Relaxed structures: Cd5Hg2Se7

One point defect at a time was put into Cd5Hg2Se7: Cd vacancy (site 2 of 5); Hg interstitial. The perfect cell has 28 atoms. Its lattice was held, and the atoms relaxed.

Cd5Hg2Se7 (P1), relaxed in r2SCAN+D4:
28
Lattice="0 -8.6717 0 9.422 2.1679 0.0047 -3.9623 4.3358 9.8363" pbc="T T T"
Cd 0.002 -4.335 0.01
Cd 0.002 0.001 0.01
Se 7.943 -4.335 0.337
Se 7.943 0.001 0.337
Cd 3.463 -6.504 1.403
Cd 3.463 -2.168 1.403
Se 1.987 -4.336 1.755
Se 1.987 0 1.755
Hg 6.94 -4.337 2.809
Hg 6.94 -0.001 2.809
Se 5.431 -2.169 3.173
Se 5.431 2.167 3.173
Cd 1.001 -4.335 4.213
Cd 1.001 0.001 4.213
Se -0.473 -2.167 4.558
Se -0.473 2.169 4.558
Cd 4.457 -2.168 5.632
Cd 4.457 2.168 5.632
Se 2.976 -4.335 5.976
Se 2.976 0 5.976
Hg -1.478 -2.17 7.026
Hg -1.478 2.166 7.026
Se 6.433 -2.169 7.388
Se 6.433 2.167 7.388
Cd 1.988 0 8.43
Cd 1.988 4.336 8.43
Se 0.519 -2.167 8.799
Se 0.519 2.168 8.799

A neutral Cd vacancy (site 2 of 5) in Cd5Hg2Se7 (P1), 28-atom cell, relaxed in r2SCAN:
27
Lattice="0 -8.7053 0 9.459 2.1763 0.0039 -3.9786 4.3526 9.8736" pbc="T T T"
Se 7.966 -4.35 0.346
Se 7.949 0.001 0.342
Cd 3.51 -2.175 1.429
Cd 3.55 -6.53 1.454
Se 1.996 -4.356 1.764
Se 1.998 0.003 1.772
Hg 6.902 -4.489 2.819
Hg 6.929 0.134 2.843
Se 5.509 -2.175 3.19
Se 5.366 2.171 3.381
Cd 1.059 -4.351 4.298
Cd 1.071 0.002 4.305
Se -0.479 -2.172 4.606
Se -0.488 2.174 4.577
Cd 4.409 -2.179 5.659
Se 3.097 -4.454 5.956
Se 3.107 0.095 5.966
Hg -1.573 -2.029 7.107
Hg -1.542 2.036 7.074
Se 6.256 2.188 7.282
Se -2.972 -4.356 7.386
Cd 2.017 4.351 8.344
Cd 2.038 -0.006 8.357
Se 0.517 -2.175 8.817
Se 0.517 2.166 8.811
Cd -3.941 0.008 9.826
Cd -3.965 -4.356 9.856

A neutral Cd vacancy (site 2 of 5) in Cd5Hg2Se7 (P1), 28-atom cell, relaxed in PBEsol:
27
Lattice="-0.0002 -8.6314 0 9.3839 2.158 0.006 -3.9448 4.3156 9.7905" pbc="T T T"
Se 7.895 -4.311 0.348
Se 7.881 0 0.345
Cd 3.536 -6.474 1.447
Cd 3.482 -2.157 1.419
Se 1.979 -4.322 1.746
Se 1.984 0.006 1.757
Hg 6.846 -4.448 2.803
Hg 6.873 0.128 2.826
Se 5.462 -2.157 3.173
Se 5.316 2.152 3.384
Cd 1.064 -4.314 4.266
Cd 1.073 0.002 4.276
Se -0.483 2.156 4.541
Se -0.47 -2.153 4.57
Cd 4.349 -2.161 5.62
Se 3.1 -4.452 5.902
Se 3.11 0.132 5.91
Hg -1.56 -2.016 7.046
Hg -1.534 2.023 7.015
Se 6.187 2.169 7.2
Se 6.428 -2.16 7.326
Cd 2.027 -0.005 8.277
Cd 2.007 4.314 8.268
Se 0.516 -2.155 8.737
Se 0.511 2.147 8.734
Cd -3.906 0.007 9.731
Cd -3.936 -4.318 9.775

A neutral Cd vacancy (site 2 of 5) in Cd5Hg2Se7 (P1), 28-atom cell, relaxed in r2SCAN+D4:
27
Lattice="0 -8.6717 0 9.422 2.1679 0.0047 -3.9623 4.3358 9.8363" pbc="T T T"
Se 7.91 0.003 0.345
Se 7.929 -4.334 0.35
Cd 3.5 -2.166 1.423
Cd 3.545 -6.505 1.452
Se 1.988 -4.341 1.751
Se 1.993 0.004 1.764
Hg 6.867 -4.48 2.815
Hg 6.902 0.14 2.842
Se 5.491 -2.166 3.181
Se 5.332 2.161 3.402
Cd 1.064 -4.337 4.282
Cd 1.078 0.006 4.293
Se -0.467 -2.162 4.594
Se -0.484 2.165 4.56
Cd 4.384 -2.171 5.64
Se 3.107 -4.46 5.926
Se 3.119 0.119 5.938
Hg -1.546 2.021 7.046
Hg -1.572 -2.013 7.083
Se 6.205 2.178 7.239
Se -2.96 -4.338 7.357
Cd 2.035 -0.004 8.315
Cd 2.01 4.331 8.301
Se 0.519 -2.165 8.78
Se 0.512 2.156 8.773
Cd -3.951 -4.339 9.819
Cd -3.932 0.009 9.785

A neutral Hg interstitial in Cd5Hg2Se7 (P1), 28-atom cell, relaxed in r2SCAN:
29
Lattice="0 -8.7053 0 9.459 2.1763 0.0039 -3.9786 4.3526 9.8736" pbc="T T T"
Cd 9.292 2.22 0.286
Se 7.881 -4.282 0.371
Se 7.925 -0.033 0.418
Cd 3.267 -2.192 1.144
Cd 3.526 -6.475 1.385
Se 1.933 -4.383 1.726
Se 2.043 0.064 1.699
Hg 6.862 -4.266 2.816
Hg 6.899 -0.051 2.876
Se 5.122 -2.16 3.006
Se 5.468 2.195 3.199
Cd 0.997 -4.311 4.222
Cd 1.39 -0.038 4.224
Se -0.276 2 4.437
Se -0.331 -1.986 4.589
Hg 7.417 -2.193 4.952
Cd 4.555 -2.236 5.715
Cd 4.517 2.237 5.663
Se 2.987 -4.346 5.999
Se 3.193 -0.004 6.097
Hg -1.392 2.103 6.914
Hg -1.565 -2.269 7.123
Se -2.96 0.001 7.405
Se -3.081 -4.457 7.751
Cd 1.969 -0.006 8.433
Cd 2.027 4.379 8.471
Se 0.545 2.194 8.715
Se 0.525 -2.175 8.804
Cd 5.453 2.178 9.847

A neutral Hg interstitial in Cd5Hg2Se7 (P1), 28-atom cell, relaxed in PBEsol:
29
Lattice="-0.0002 -8.6314 0 9.3839 2.158 0.006 -3.9448 4.3156 9.7905" pbc="T T T"
Cd 9.218 2.196 0.278
Se 7.814 -4.253 0.375
Se 7.865 -0.039 0.412
Cd 3.251 -2.187 1.153
Cd 3.5 -6.416 1.371
Se 1.91 -4.352 1.718
Se 2.031 0.059 1.676
Hg 6.855 -4.26 2.826
Hg 6.834 -0.063 2.845
Se 5.106 -2.171 2.993
Se 5.426 2.168 3.168
Cd 0.976 -4.277 4.19
Cd 1.389 -0.026 4.182
Se -0.285 1.982 4.438
Se -0.333 -1.958 4.523
Hg 7.371 -2.161 4.911
Cd 4.479 2.22 5.612
Cd 4.513 -2.219 5.657
Se 2.955 -4.309 5.947
Se 3.166 -0.004 6.05
Hg -1.42 2.134 6.902
Hg -1.526 -2.221 7.019
Se -2.937 0.007 7.336
Se -3.057 -4.386 7.666
Cd 1.951 -0.012 8.369
Cd 2.012 4.34 8.402
Se 0.514 -2.161 8.723
Se 0.541 2.172 8.652
Cd 5.412 2.146 9.759

A neutral Hg interstitial in Cd5Hg2Se7 (P1), 28-atom cell, relaxed in r2SCAN+D4:
29
Lattice="0 -8.6717 0 9.422 2.1679 0.0047 -3.9623 4.3358 9.8363" pbc="T T T"
Cd 9.244 2.221 0.298
Se 7.847 -4.253 0.365
Se 7.889 -0.028 0.427
Cd 3.247 -2.184 1.124
Cd 3.517 -6.444 1.384
Se 1.923 -4.364 1.721
Se 2.036 0.067 1.687
Hg 6.814 -4.233 2.795
Hg 6.877 -0.047 2.884
Se 5.087 -2.136 2.995
Se 5.449 2.192 3.19
Cd 0.987 -4.287 4.206
Cd 1.406 -0.051 4.208
Se -0.263 1.983 4.39
Se -0.333 -1.971 4.589
Hg 7.392 -2.196 4.936
Cd 4.502 2.238 5.645
Cd 4.546 -2.234 5.702
Se 2.969 -4.327 5.978
Se 3.196 -0.004 6.077
Hg -1.358 2.066 6.853
Hg -1.584 -2.288 7.118
Se -2.942 -0.003 7.377
Se -3.068 -4.472 7.735
Cd 1.96 -0.007 8.395
Cd 2.021 4.37 8.444
Se 0.547 2.188 8.675
Se 0.519 -2.163 8.771
Cd 5.433 2.182 9.807
